Relaxed structures: VMo3B4

The V and Mo atoms of VMo3B4 were arranged in different patterns on the sites that they share. All patterns used one cell of 16 atoms with 8 of these sites, and the atoms and the lattice relaxed.

VMo3B4 (Cmc21), Cmc21 order with 50% unlike pairs, relaxed in PBEsol:
{"group": "Cmc2_1", "cell": {"a": 6.082, "b": 8.922, "c": 5.833}, "sites": [["B", "4a", 0, 0.0753, 0.5268], ["B", "4a", 0, 0.4229, 0.033], ["B", "8b", 0.2496, 0.1792, 0.4624], ["Mo", "4a", 0, 0.3158, 0.6739], ["Mo", "8b", 0.2476, 0.0658, 0.8215], ["V", "4a", 0, 0.1854, 0.175]]}

VMo3B4 (P-1), relaxed in PBEsol:
{"group": "P-1", "cell": {"a": 5.39, "b": 5.392, "c": 5.846, "alpha": 89.45, "beta": 89.48, "gamma": 68.7}, "sites": [["B", "2i", 0.1732, 0.4265, 0.0328], ["B", "2i", 0.1741, 0.9282, 0.4665], ["B", "2i", 0.3186, 0.0734, 0.9689], ["B", "2i", 0.3201, 0.5747, 0.5376], ["Mo", "2i", 0.0655, 0.3137, 0.6801], ["Mo", "2i", 0.4306, 0.6844, 0.1725], ["Mo", "2i", 0.4359, 0.1846, 0.3201], ["V", "2i", 0.0656, 0.818, 0.8258]]}

VMo3B4 (Cmc21), Cmc21 order with 40% unlike pairs, relaxed in r2SCAN:
{"group": "Cmc2_1", "cell": {"a": 6.114, "b": 8.955, "c": 5.855}, "sites": [["B", "4a", 0, 0.1712, 0.0283], ["B", "4a", 0, 0.3233, 0.5317], ["B", "8b", 0.2454, 0.071, 0.962], ["Mo", "4a", 0, 0.4346, 0.1738], ["Mo", "8b", 0.2486, 0.1839, 0.3215], ["V", "4a", 0, 0.0643, 0.6755]]}

VMo3B4 (Cmc21), Cmc21 order with 40% unlike pairs, relaxed in PBEsol:
{"group": "Cmc2_1", "cell": {"a": 6.084, "b": 8.913, "c": 5.835}, "sites": [["B", "4a", 0, 0.1716, 0.0282], ["B", "4a", 0, 0.3229, 0.5317], ["B", "8b", 0.2455, 0.0705, 0.9622], ["Mo", "4a", 0, 0.4345, 0.174], ["Mo", "8b", 0.2487, 0.1839, 0.3213], ["V", "4a", 0, 0.0646, 0.6755]]}
